Relaxed structures: TaWMo3

Films of TaWMo3 with (010) faces were cut to different thicknesses. Each has the bulk's composition, and bare surfaces. Indices refer to the conventional cell of the ordered crystal (Cm). The in-plane lattice was held at the bulk's, and all atoms relaxed.

TaWMo3 (Cm), relaxed in r2SCAN (VASP):
{"group": "Cm", "cell": {"a": 13.117, "b": 4.494, "c": 2.767, "beta": 98.05}, "sites": [["Mo", "2a", 0.0992, 0.5, 0.4061], ["Mo", "2a", 0.1981, 0, 0.7935], ["Mo", "2a", 0.4019, 0, 0.6037], ["Ta", "2a", 0.2997, 0.5, 0.2021], ["W", "2a", 0.0011, 0, 0.9946]]}

TaWMo3 (Cm), relaxed in PBEsol (VASP):
{"group": "Cm", "cell": {"a": 13.031, "b": 4.461, "c": 2.749, "beta": 98.07}, "sites": [["Mo", "2a", 0.0992, 0.5, 0.4056], ["Mo", "2a", 0.1982, 0, 0.7946], ["Mo", "2a", 0.4018, 0, 0.6028], ["Ta", "2a", 0.2997, 0.5, 0.2019], ["W", "2a", 0.0011, 0, 0.9952]]}

The (010) surface of TaWMo3 (Cm), 4.5 Å film, relaxed in r2SCAN (VASP):
10
Lattice="13.0213 -0.003 0 -0.1972 2.7602 0 0 0 15.2329" pbc="T T F"
Ta 8.912 2.506 6.44
Mo 11.685 0.833 6.571
W 6.369 1.367 6.6
Mo 3.903 0.239 6.68
Mo 1.19 1.949 6.667
Mo 7.8 0.567 8.566
Mo 10.315 1.617 8.553
W 12.781 2.745 8.633
Mo 5.076 2.214 8.662
Ta 2.5 1.127 8.793

The (010) surface of TaWMo3 (Cm), 4.5 Å film, relaxed in PBEsol (VASP):
10
Lattice="12.9352 -0.0004 0 -0.1954 2.7421 0 0 0 15.2329" pbc="T T F"
Ta 8.862 2.485 6.447
Mo 11.617 0.827 6.58
W 6.322 1.363 6.6
Mo 3.867 0.247 6.692
Mo 1.181 1.932 6.68
Mo 10.237 1.618 8.541
Mo 7.746 0.561 8.553
W 12.692 2.734 8.633
Mo 5.052 2.199 8.653
Ta 2.492 1.114 8.786

The (010) surface of TaWMo3 (Cm), 6.7 Å film, relaxed in r2SCAN (VASP):
15
Lattice="13.0213 -0.003 0 -0.1972 2.7602 0 0 0 17.4659" pbc="T T F"
Ta 8.922 2.516 6.471
Mo 3.945 0.249 6.559
Mo 11.654 0.879 6.575
W 6.408 1.33 6.577
Mo 1.128 1.92 6.573
Mo 7.761 0.567 8.733
Ta 2.529 1.1 8.733
Mo 10.315 1.65 8.733
Mo 5.055 2.206 8.733
W 12.818 2.746 8.733
Mo 3.945 0.249 10.907
Mo 11.654 0.879 10.89
W 6.408 1.33 10.889
Mo 1.128 1.92 10.893
Ta 8.922 2.516 10.994

The (010) surface of TaWMo3 (Cm), 6.7 Å film, relaxed in PBEsol (VASP):
15
Lattice="12.9352 -0.0004 0 -0.1954 2.7421 0 0 0 17.4659" pbc="T T F"
Ta 8.868 2.499 6.498
Mo 3.91 0.254 6.573
Mo 11.584 0.87 6.593
W 6.358 1.326 6.593
Mo 1.126 1.906 6.585
Mo 7.712 0.561 8.733
Ta 2.514 1.093 8.733
Mo 10.245 1.646 8.733
Mo 5.022 2.189 8.733
W 12.733 2.735 8.733
Mo 3.91 0.254 10.893
Mo 11.584 0.87 10.872
W 6.358 1.326 10.872
Mo 1.126 1.906 10.881
Ta 8.868 2.499 10.968

The (010) surface of TaWMo3 (Cm), 8.9 Å film, relaxed in r2SCAN (VASP):
20
Lattice="13.0213 -0.003 0 -0.1972 2.7602 0 0 0 19.6988" pbc="T T F"
Ta 8.919 2.507 6.472
Mo 3.927 0.258 6.573
Mo 11.676 0.869 6.563
W 6.384 1.339 6.575
Mo 1.147 1.923 6.589
Mo 7.754 0.56 8.702
Ta 2.532 1.107 8.744
Mo 10.32 1.644 8.69
Mo 5.059 2.213 8.735
W 12.815 2.744 8.729
Mo 3.908 0.265 11.008
Mo 11.668 0.831 10.964
W 6.403 1.366 10.97
Mo 1.145 1.941 10.997
Ta 8.944 2.486 10.954
Mo 7.756 0.541 13.11
Mo 10.339 1.637 13.126
Mo 5.066 2.25 13.136
W 12.796 2.718 13.124
Ta 2.507 1.129 13.227

The (010) surface of TaWMo3 (Cm), 8.9 Å film, relaxed in PBEsol (VASP):
20
Lattice="12.9352 -0.0004 0 -0.1954 2.7421 0 0 0 19.6988" pbc="T T F"
Ta 8.864 2.49 6.496
Mo 3.897 0.26 6.597
Mo 11.6 0.863 6.588
W 6.339 1.336 6.595
Mo 1.142 1.909 6.611
Mo 7.705 0.554 8.709
Mo 10.25 1.638 8.698
Mo 5.026 2.199 8.745
W 12.731 2.73 8.739
Ta 2.516 1.1 8.756
Ta 8.886 2.471 10.943
Mo 3.88 0.267 11.001
Mo 11.591 0.828 10.954
W 6.361 1.36 10.96
Mo 1.14 1.926 10.99
Mo 7.707 0.538 13.088
Mo 10.267 1.631 13.101
Mo 5.035 2.234 13.111
W 12.709 2.706 13.104
Ta 2.494 1.119 13.203
